Relaxed structures: PtNi3

Films of PtNi3 with (110) faces were cut to different thicknesses. Each has the bulk's composition, and bare surfaces. Indices refer to the conventional cell of the ordered crystal (P4/mmm). On the cubic axes of the simpler crystal in which Ni and Pt aren't told apart, (110) is of the type {100}. The in-plane lattice was held at the bulk's, and all atoms relaxed.

PtNi3 (P4/mmm), spin-polarized, relaxed in PBEsol (GPAW):
{"group": "P4/mmm", "cell": {"a": 2.613, "c": 6.866}, "sites": [["Ni", "1c", 0.5, 0.5, 0], ["Ni", "2g", 0, 0, 0.2314], ["Pt", "1d", 0.5, 0.5, 0.5]]}

The (110) surface of PtNi3 (P4/mmm), 3.7 Å film, spin-polarized, relaxed in PBEsol (GPAW):
8
Lattice="6.8655 0 0 0 3.695 0 0 0 14.8508" pbc="T T F"
Pt 3.433 0 6.463
Ni 0 0 6.624
Ni 1.652 1.847 6.599
Ni 5.213 1.847 6.599
Ni 0 1.847 8.227
Ni 1.652 0 8.252
Ni 5.213 0 8.252
Pt 3.433 1.847 8.387

The (110) surface of PtNi3 (P4/mmm), 5.6 Å film, spin-polarized, relaxed in PBEsol (GPAW):
12
Lattice="6.8655 0 0 0 3.695 0 0 0 16.7016" pbc="T T F"
Pt 3.433 0 6.444
Ni 1.599 1.847 6.597
Ni 5.266 1.847 6.597
Ni 0 0 6.669
Ni 1.651 0 8.351
Ni 5.214 0 8.351
Ni 0 1.847 8.351
Pt 3.433 1.847 8.351
Ni 0 0 10.032
Ni 1.599 1.847 10.104
Ni 5.266 1.847 10.104
Pt 3.433 0 10.258

The (110) surface of PtNi3 (P4/mmm), 7.4 Å film, spin-polarized, relaxed in PBEsol (GPAW):
16
Lattice="6.8655 0 0 0 3.695 0 0 0 18.5524" pbc="T T F"
Pt 3.433 0 6.437
Ni 1.567 1.847 6.619
Ni 5.298 1.847 6.619
Ni 0 0 6.667
Ni 1.632 0 8.349
Ni 5.234 0 8.349
Pt 3.433 1.847 8.322
Ni 0 1.847 8.407
Ni 0 0 10.146
Pt 3.433 0 10.23
Ni 1.632 1.847 10.203
Ni 5.234 1.847 10.203
Ni 1.567 0 11.934
Ni 5.298 0 11.934
Ni 0 1.847 11.885
Pt 3.433 1.847 12.116
